Relaxed structures: Ru7Rh2Pt5

The amount of Au in Ru7Rh2Pt5 was varied, by putting it in place of one Pt atom (site 2 of 5) in cells of 42 and 14 atoms. In each cell the atoms and the lattice relaxed.

Ru7Rh2Pt5 (P3m1), relaxed in HSE06:
{"group": "P3m1", "cell": {"a": 2.711, "c": 30.784}, "sites": [["Pt", "1b", "1/3", "2/3", 0.1752], ["Pt", "1b", "1/3", "2/3", 0.4656], ["Pt", "1b", "1/3", "2/3", 0.7578], ["Pt", "1c", "2/3", "1/3", 0.387], ["Pt", "1c", "2/3", "1/3", 0.6792], ["Rh", "1b", "1/3", "2/3", 0.6038], ["Rh", "1c", "2/3", "1/3", 0.966], ["Ru", "1b", "1/3", "2/3", 0.036], ["Ru", "1b", "1/3", "2/3", 0.3136], ["Ru", "1b", "1/3", "2/3", 0.8961], ["Ru", "1c", "2/3", "1/3", 0.1015], ["Ru", "1c", "2/3", "1/3", 0.2494], ["Ru", "1c", "2/3", "1/3", 0.5379], ["Ru", "1c", "2/3", "1/3", 0.831]]}

Au substituting for Pt (site 2 of 5) in Ru7Rh2Pt5 (P3m1), 6.67% Au, relaxed in r2SCAN:
{"group": "P31m", "cell": {"a": 4.727, "c": 30.993}, "sites": [["Au", "1a", 0, 0, 0.3885], ["Pt", "1a", 0, 0, 0.6796], ["Pt", "2b", "1/3", "2/3", 0.3871], ["Pt", "2b", "1/3", "2/3", 0.6796], ["Pt", "3c", 0, 0.6644, 0.4666], ["Pt", "3c", 0, 0.6666, 0.7574], ["Pt", "3c", 0, 0.6667, 0.1748], ["Rh", "1a", 0, 0, 0.9655], ["Rh", "2b", "1/3", "2/3", 0.9655], ["Rh", "3c", 0, 0.6666, 0.6053], ["Ru", "1a", 0, 0, 0.1014], ["Ru", "1a", 0, 0, 0.2489], ["Ru", "1a", 0, 0, 0.5385], ["Ru", "1a", 0, 0, 0.8299], ["Ru", "2b", "1/3", "2/3", 0.1014], ["Ru", "2b", "1/3", "2/3", 0.2484], ["Ru", "2b", "1/3", "2/3", 0.5389], ["Ru", "2b", "1/3", "2/3", 0.83], ["Ru", "3c", 0, 0.6636, 0.3133], ["Ru", "3c", 0, 0.6667, 0.8957], ["Ru", "3c", 0, 0.6668, 0.0355]]}

Au substituting for Pt (site 2 of 5) in Ru7Rh2Pt5 (P3m1), 6.67% Au, relaxed in PBEsol:
{"group": "P31m", "cell": {"a": 4.705, "c": 30.79}, "sites": [["Au", "1a", 0, 0, 0.3887], ["Pt", "1a", 0, 0, 0.6795], ["Pt", "2b", "1/3", "2/3", 0.3875], ["Pt", "2b", "1/3", "2/3", 0.6796], ["Pt", "3c", 0, 0.6645, 0.4664], ["Pt", "3c", 0, 0.6666, 0.7569], ["Pt", "3c", 0, 0.6667, 0.1751], ["Rh", "1a", 0, 0, 0.9654], ["Rh", "2b", "1/3", "2/3", 0.9655], ["Rh", "3c", 0, 0.6666, 0.6054], ["Ru", "1a", 0, 0, 0.1018], ["Ru", "1a", 0, 0, 0.249], ["Ru", "1a", 0, 0, 0.5383], ["Ru", "1a", 0, 0, 0.8294], ["Ru", "2b", "1/3", "2/3", 0.1018], ["Ru", "2b", "1/3", "2/3", 0.2485], ["Ru", "2b", "1/3", "2/3", 0.5386], ["Ru", "2b", "1/3", "2/3", 0.8294], ["Ru", "3c", 0, 0.6637, 0.3139], ["Ru", "3c", 0, 0.6667, 0.8955], ["Ru", "3c", 0, 0.6668, 0.0355]]}

Au substituting for Pt (site 2 of 5) in Ru7Rh2Pt5 (P3m1), 6.67% Au, relaxed in HSE06:
{"group": "P31m", "cell": {"a": 4.7, "c": 30.843}, "sites": [["Au", "1a", 0, 0, 0.3886], ["Pt", "1a", 0, 0, 0.6795], ["Pt", "2b", "1/3", "2/3", 0.3868], ["Pt", "2b", "1/3", "2/3", 0.6795], ["Pt", "3c", 0, 0.6646, 0.4669], ["Pt", "3c", 0, 0.6666, 0.7579], ["Pt", "3c", 0, 0.6668, 0.1745], ["Rh", "1a", 0, 0, 0.9655], ["Rh", "2b", "1/3", "2/3", 0.9656], ["Rh", "3c", 0, 0.6665, 0.6046], ["Ru", "1a", 0, 0, 0.1008], ["Ru", "1a", 0, 0, 0.2489], ["Ru", "1a", 0, 0, 0.5391], ["Ru", "1a", 0, 0, 0.8306], ["Ru", "2b", "1/3", "2/3", 0.1008], ["Ru", "2b", "1/3", "2/3", 0.2485], ["Ru", "2b", "1/3", "2/3", 0.5396], ["Ru", "2b", "1/3", "2/3", 0.8307], ["Ru", "3c", 0, 0.6636, 0.3128], ["Ru", "3c", 0, 0.6667, 0.8958], ["Ru", "3c", 0, 0.6669, 0.0356]]}

Au substituting for Pt (site 2 of 5) in Ru7Rh2Pt5 (P3m1), 20% Au, relaxed in r2SCAN:
14
Lattice="2.7316 0 0 -1.3658 2.3656 0 0 0 31.1794" pbc="T T T"
Ru 0 1.577 1.088
Ru 1.366 0.789 3.121
Pt 0 1.577 5.394
Ru 1.366 0.789 7.681
Ru 0 1.577 9.679
Au 1.366 0.789 12.101
Pt 0 1.577 14.629
Ru 1.366 0.789 16.873
Rh 0 1.577 18.925
Pt 1.366 0.789 21.227
Pt 0 1.577 23.64
Ru 1.366 0.789 25.888
Ru 0 1.577 27.919
Rh 1.366 0.789 30.089

Au substituting for Pt (site 2 of 5) in Ru7Rh2Pt5 (P3m1), 20% Au, relaxed in PBEsol:
14
Lattice="2.7191 0 0 -1.3596 2.3548 0 0 0 30.9499" pbc="T T T"
Ru 0 1.57 1.083
Ru 1.36 0.785 3.115
Pt 0 1.57 5.37
Ru 1.36 0.785 7.636
Ru 0 1.57 9.634
Au 1.36 0.785 12.02
Pt 0 1.57 14.505
Ru 1.36 0.785 16.731
Rh 0 1.57 18.784
Pt 1.36 0.785 21.065
Pt 0 1.57 23.448
Ru 1.36 0.785 25.68
Ru 0 1.57 27.71
Rh 1.36 0.785 29.868

Au substituting for Pt (site 2 of 5) in Ru7Rh2Pt5 (P3m1), 20% Au, relaxed in HSE06:
14
Lattice="2.7171 0 0 -1.3586 2.3531 0 0 0 31.0259" pbc="T T T"
Ru 0 1.569 1.072
Ru 1.359 0.784 3.09
Pt 0 1.569 5.351
Ru 1.359 0.784 7.644
Ru 0 1.569 9.6
Au 1.359 0.784 12.034
Pt 0 1.569 14.558
Ru 1.359 0.784 16.804
Rh 0 1.569 18.809
Pt 1.359 0.784 21.126
Pt 0 1.569 23.546
Ru 1.359 0.784 25.797
Ru 0 1.569 27.803
Rh 1.359 0.784 29.948
